Computed properties of K3Lu3Se4S2 (C2/m)

This crystal was derived from KScSe2 (P-3m1) by replacing Sc by Lu, then replacing 33.3% of the Se by S in an ordered pattern.

How was it computed?
We optimised the atoms and lattice with plane-wave HSE06, keeping the symmetry. For comparison we relaxed it with r2SCAN and the machine-learned potential PET-MAD-S 1.6.

Computing times, on virtual CPUs of a shared AMD EPYC server
Method | k-points | One run
HSE06 | 3×3×3 | 1.9 min on 2 CPUs
r2SCAN | 5×5×4 | 2.1 min on 1 CPU
r2SCAN+D3(BJ) | 5×5×4 | 84 s on 2 CPUs
CAM-B3LYP | 3×3×2 | 1.9 min on 2 CPUs
PET-MAD-S 1.6 | n/a | under 1 s on 1 CPU
One run is the wall time to compute the 12-atom cell from scratch, at fixed geometry with those k-points, plus any analysis of its bands, orbitals and charges, which differs between methods. Semilocal runs correct the energies, forces and stresses of HSE06 and CAM-B3LYP for a coarse k-mesh, and a single run's time leaves them out.

The formation energy's elemental references include the S8 molecule.

Where are the atoms?
The crystal is monoclinic (C2/m). Its primitive cell in POSCAR format:
K3Lu3Se4S2
1.0
-0.0035 -0.0036 7.0143
6.0728 -0.0036 -3.5102
-0.0069 7.7426 -0.004
K Lu S Se
3 3 2 4
Direct
0.0072 0.9928 0
0.3262 0.6738 0
0.6667 0.3333 0
0.006 0.994 0.5
0.3273 0.6727 0.5
0.6667 0.3333 0.5
0.9981 0.6648 0.6874
0.3352 0.0019 0.3126
0.3337 0.3365 0.7044
0.6699 0.0004 0.7044
0.6635 0.6663 0.2956
0.9996 0.3301 0.2956

What does the calculation predict?
Property | HSE06 | r2SCAN | PET-MAD-S 1.6
Band gap (eV) | 3.09 | 2.55 | n/a
Formation energy (eV/atom) | −1.929 | −2.007 | −2.021
Volume per atom (Å³) | 27.48 | 27.16 | 27.07
Bulk modulus (GPa) | n/a | n/a | 41

In HSE06 the gap is indirect. CAM-B3LYP typically makes a semiconductor's gap 2.5 eV too wide. The hybrid CAM-B3LYP in a DFT program disagrees on the band gap, giving 5.92 eV.

What is known of its stability?
At 0 K, HSE06 finds no imaginary vibration at the zone centre. Its HSE06 energy of mixing from KLuSe2 and KLuS2 in the P-3m1 structure is +4 meV/atom.